Relaxed structures: Ge5Se3Te2

In Ge5Se3Te2 at 1.5 GPa, every Ge atom was replaced by Cd, Sn or Pb. Each began in the structure of Ge5Se3Te2, and the atoms and the lattice relaxed at 1.5 GPa within its symmetry.

Ge5Se3Te2 (C2/m), at 1.5 GPa, relaxed in vdW-DF-C09 (SIESTA):
{"group": "C2/m", "cell": {"a": 13.51, "b": 4.076, "c": 9.918, "beta": 119.39}, "sites": [["Ge", "2b", 0, 0.5, 0], ["Ge", "4i", 0.1033, 0, 0.4078], ["Ge", "4i", 0.2021, 0.5, 0.7843], ["Se", "2d", 0, 0.5, 0.5], ["Se", "4i", 0.1909, 0.5, 0.3001], ["Te", "4i", 0.104, 0, 0.8956]]}

Cd5Se3Te2 (C2/m), at 1.5 GPa, relaxed in r2SCAN (VASP):
{"group": "C2/m", "cell": {"a": 13.669, "b": 4.099, "c": 10.13, "beta": 119.75}, "sites": [["Cd", "2b", 0, 0.5, 0], ["Cd", "4i", 0.102, 0, 0.4101], ["Cd", "4i", 0.2047, 0.5, 0.7796], ["Se", "2d", 0, 0.5, 0.5], ["Se", "4i", 0.2039, 0.5, 0.3111], ["Te", "4i", 0.0993, 0, 0.8959]]}

Cd5Se3Te2 (C2/m), at 1.5 GPa, relaxed in PBEsol (VASP):
{"group": "C2/m", "cell": {"a": 13.519, "b": 4.043, "c": 10.029, "beta": 119.73}, "sites": [["Cd", "2b", 0, 0.5, 0], ["Cd", "4i", 0.1023, 0, 0.4105], ["Cd", "4i", 0.2053, 0.5, 0.78], ["Se", "2d", 0, 0.5, 0.5], ["Se", "4i", 0.2019, 0.5, 0.3103], ["Te", "4i", 0.1003, 0, 0.8956]]}

Cd5Se3Te2 (C2/m), at 1.5 GPa, relaxed in vdW-DF-C09 (SIESTA):
{"group": "C2/m", "cell": {"a": 13.559, "b": 4.061, "c": 10.037, "beta": 119.68}, "sites": [["Cd", "2b", 0, 0.5, 0], ["Cd", "4i", 0.1026, 0, 0.4118], ["Cd", "4i", 0.2059, 0.5, 0.7804], ["Se", "2d", 0, 0.5, 0.5], ["Se", "4i", 0.2005, 0.5, 0.3098], ["Te", "4i", 0.1003, 0, 0.8947]]}

Sn5Se3Te2 (C2/m), at 1.5 GPa, relaxed in vdW-DF-C09 (SIESTA):
{"group": "C2/m", "cell": {"a": 14.332, "b": 4.322, "c": 10.508, "beta": 119.36}, "sites": [["Se", "2d", 0, 0.5, 0.5], ["Se", "4i", 0.1898, 0.5, 0.2997], ["Sn", "2b", 0, 0.5, 0], ["Sn", "4i", 0.1027, 0, 0.4084], ["Sn", "4i", 0.2034, 0.5, 0.7833], ["Te", "4i", 0.105, 0, 0.8954]]}

Pb5Se3Te2 (C2/m), at 1.5 GPa, relaxed in vdW-DF-C09 (SIESTA):
{"group": "C2/m", "cell": {"a": 14.609, "b": 4.408, "c": 10.749, "beta": 119.42}, "sites": [["Pb", "2b", 0, 0.5, 0], ["Pb", "4i", 0.1026, 0, 0.4087], ["Pb", "4i", 0.2039, 0.5, 0.7836], ["Se", "2d", 0, 0.5, 0.5], ["Se", "4i", 0.1909, 0.5, 0.3006], ["Te", "4i", 0.1047, 0, 0.8954]]}
